Trigonal InSnCrF6 from first principles

The starting structure is a calculated one from the Alexandria database (agm005096815).

The geometry is from rev-vdW-DF2 (VASP, 520 eV cutoff) under symmetry constraints. Single-point runs followed with the hybrid HSE06 (VASP), LDA+U (GPAW; U = 3.7 eV on Cr 3d) and MS1 (VASP).

Computing times, on virtual CPUs of a shared Intel Xeon server
Method | k-points | One run
rev-vdW-DF2 (VASP) | 5×5×5 | not given
LDA+U (GPAW) | 5×5×5 | 2.1 min on 2 CPUs
r2SCAN+rVV10 (VASP) | 5×5×5 | not given
MS1 (VASP) | 5×5×5 | not given
HSE06 (VASP) | 3×3×3 | not given
HSEsol (VASP) | 3×3×3 | not given
One run is the wall time to compute the 9-atom cell from scratch, at fixed geometry with those k-points, plus any analysis of its bands, orbitals and charges, which differs between methods.

MS1 is a meta-GGA “made simple”, with one fitted parameter. MS1 typically makes a semiconductor's gap 0.6 eV too narrow. The spins were started parallel, and another order may lie lower.

The crystal is trigonal (P3). Its primitive cell in extended XYZ format, in Å:
9
Lattice="5.7708 0 0 -2.8854 4.9977 0 0 0 4.9832" pbc="T T T"
F -1.362 2.363 1.227
F 1.52 2.636 1.227
F -0.158 4.995 1.227
F -1.474 3.924 3.298
F 0.224 1.759 3.298
F 1.25 4.312 3.298
Cr 0 3.332 2.259
In 0 0 0.158
Sn 2.885 1.666 2.735

Cr has 6 F at 1.90 to 1.96 Å; In has 3 F at 2.56 Å; Sn has 3 F at 2.25 Å.

Band gap (eV): rev-vdW-DF2 gives 1.92, HSE06 gives 3.61, LDA+U gives 2.75, MS1 gives 2.84
Formation energy (eV/atom): rev-vdW-DF2 gives −2.387
Spin moment per atom (μB): rev-vdW-DF2 gives 0.33, HSE06 gives 0.33, LDA+U gives 0.33, MS1 gives 0.33
Volume per atom (Å³): rev-vdW-DF2 gives 15.97
Harmonic-mean electron mass (m_e): rev-vdW-DF2 gives 1.250, LDA+U gives 1.078, MS1 gives 1.195
Harmonic-mean hole mass (m_e): MS1 gives 4.11

In rev-vdW-DF2 the valence edge is mainly Cr d and F p; the conduction edge is mainly Cr d. Local-orbital vdW-DF in the program SIESTA disagrees on the volume per atom, giving 17.91 Å³.

r2SCAN+rVV10 in the program VASP relaxes the crystal into a higher symmetry, or very nearly so.